Crystal record: Hg4SiGe3 (Pmm2)

This crystal was derived from Sn4SiGe3 (Pmm2; itself made from Ge by substitution) by replacing Sn by Hg.

How was it computed?
The geometry is from r2SCAN (VASP, 500 eV cutoff) under symmetry constraints. Values from PBEsol (VASP) and the machine-learned potential PET-MAD-S 1.6 follow a separate relaxation.

Computing times, on virtual CPUs of a shared Intel Xeon server
Method | k-points | One run
r2SCAN (VASP) | 8×8×3 | 5.8 min on 2 CPUs
PBEsol (VASP) | 8×8×3 | 5.2 min on 1 CPU
OFR2 (VASP) | 8×8×3 | 3.4 min on 2 CPUs
HSE06 (VASP) | 10×10×4 | 2 h on 16 CPUs
PET-MAD-S 1.6 | n/a | under 1 s on 1 CPU
One run is the wall time to compute the 8-atom cell from scratch, at fixed geometry with those k-points, plus any analysis of its bands, orbitals and charges, which differs between methods. HSE06 (VASP) takes its exact exchange from every second k-point along each axis.

The cell's proportions changed by 33% as it relaxed. A machine-learned potential finds that this structure, once disturbed, distorts and gains at least 50 meV per atom. The density of states is a broadened average over interpolated bands, and can be 20% or more from the value at the Fermi level itself.

Where are the atoms?
data_Hg4SiGe3
_symmetry_space_group_name_H-M 'Pmm2'
_symmetry_Int_Tables_number 25
_cell_length_a 3.852
_cell_length_b 3.913
_cell_length_c 14.392
_cell_angle_alpha 90
_cell_angle_beta 90
_cell_angle_gamma 90
loop_
_atom_site_label
_atom_site_fract_x
_atom_site_fract_y
_atom_site_fract_z
Si1 0.5 0.5 0.7611
Ge1 0 0 0.9612
Ge2 0.5 0 0.6655
Ge3 0 0.5 0.86
Hg1 0.5 0 0.0874
Hg2 0.5 0.5 0.2354
Hg3 0 0.5 0.3909
Hg4 0 0 0.5386

What does the calculation predict?
Property | Method and value
Formation energy (eV/atom) | r2SCAN gives 0.227, PBEsol gives 0.205, PET-MAD-S 1.6 gives 0.233
Volume per atom (Å³) | r2SCAN gives 27.11, PBEsol gives 26.42, PET-MAD-S 1.6 gives 26.76
Density of states at E_F (states/eV per atom) | r2SCAN gives 0.48, PBEsol gives 0.50

It has no band gap in r2SCAN. It has none in HSE06 either.

What is known of its stability?
At 0 K, PET-MAD-S 1.6 finds a vibration that is very soft or unstable. In r2SCAN it is unstable against its elements.